Relaxed structures: Fe3CoPdNi

In Fe3CoPdNi, every Pd atom was replaced by Mn or Pt. Each began in the structure of Fe3CoPdNi, and the atoms and the lattice relaxed within its symmetry.

Fe3CoPdNi (P4mm), spin-polarized, unstable to distortion according to a learned potential, relaxed in PBEsol (VASP):
{"group": "P4mm", "cell": {"a": 2.958, "c": 8.092}, "sites": [["Co", "1b", 0.5, 0.5, 0.1761], ["Fe", "1a", 0, 0, 0.0243], ["Fe", "1a", 0, 0, 0.335], ["Fe", "1a", 0, 0, 0.6398], ["Ni", "1b", 0.5, 0.5, 0.4933], ["Pd", "1b", 0.5, 0.5, 0.8315]]}

Fe3CoMnNi (P4mm), spin-polarized, relaxed in PBEsol (VASP):
{"group": "P4mm", "cell": {"a": 2.782, "c": 8.432}, "sites": [["Co", "1b", 0.5, 0.5, 0.1666], ["Fe", "1a", 0, 0, 0.3316], ["Fe", "1a", 0, 0, 0.6716], ["Fe", "1a", 0, 0, 0.999], ["Mn", "1b", 0.5, 0.5, 0.8308], ["Ni", "1b", 0.5, 0.5, 0.5003]]}

Fe3CoMnNi (P4mm), held on the lattice of Fe3CoPdNi, spin-polarized, relaxed in PBEsol (VASP):
{"group": "P4mm", "cell": {"a": 2.958, "c": 8.094}, "sites": [["Co", "1b", 0.5, 0.5, 0.169], ["Fe", "1a", 0, 0, 0.3331], ["Fe", "1a", 0, 0, 0.67], ["Fe", "1a", 0, 0, 0.998], ["Mn", "1b", 0.5, 0.5, 0.8306], ["Ni", "1b", 0.5, 0.5, 0.4994]]}
